Computed properties of NbFeN2 (P-4m2)

This crystal was built from VFeN2 (P-4m2; itself made from FeN by substitution) by replacing V by Nb.

We optimised the atoms and lattice with plane-wave PBEsol in VASP, keeping the symmetry. For comparison we relaxed it with the machine-learned potential PET-OMat-S and PBE (Quantum ESPRESSO).

Computing times, on virtual CPUs of a shared server
Method | k-points | One run
PBEsol (VASP) | 12×12×9 | not given
PBE (Quantum ESPRESSO) | 12×12×9 | 73 s on 2 CPUs
r2SCAN (VASP) | 12×12×9 | not given
PET-OMat-S | n/a | under 1 s on 1 CPU
One run is the wall time to compute the 4-atom cell from scratch, at fixed geometry with those k-points, plus any analysis of its bands, orbitals and charges, which differs between methods.

The properties listed below are for a state without spin. A further run found that under PBEsol a magnetic state lies lower, so the missing moment comes from the set-up and isn't that functional's prediction. The Fermi velocity is from interpolated bands, which at times puts it 10 to 20% too low. The density of states is a broadened average over interpolated bands, and can be 20% or more from the value at the Fermi level itself.

The crystal is tetragonal (P-4m2). Its primitive cell in JSON:
{"lattice_angstrom": [[3.2265, 0.0, 0.0], [0.0, 0.0, 3.2265], [0.0, -4.2436, 0.0]], "species": ["N", "N", "Nb", "Fe"], "fractional": [[0.5, 0.0, 0.715], [0.0, 0.5, 0.285], [0.0, 0.0, 0.0], [0.5, 0.5, 0.5]]}

At 0 K, PET-OMat-S finds it unstable, with imaginary vibration in a supercell of 32 atoms (down to 61i cm⁻¹).

Formation energy (eV/atom): PBEsol gives −0.582, PET-OMat-S gives −0.441, PBE gives −0.429
Volume per atom (Å³): PBEsol gives 11.04, PET-OMat-S gives 11.73, PBE gives 11.36
Bulk modulus (GPa): PET-OMat-S gives 89
Density of states at E_F (states/eV per atom): PBEsol gives 0.84, PBE gives 0.87
Mean Fermi velocity (10⁵ m/s): PBEsol gives 2.5, PBE gives 2.5

It has no band gap in PBEsol, and the states at the Fermi level are mainly Fe d and Nb d. Local-orbital PBE in the program CP2K has no result, as it didn't converge within the allowed steps.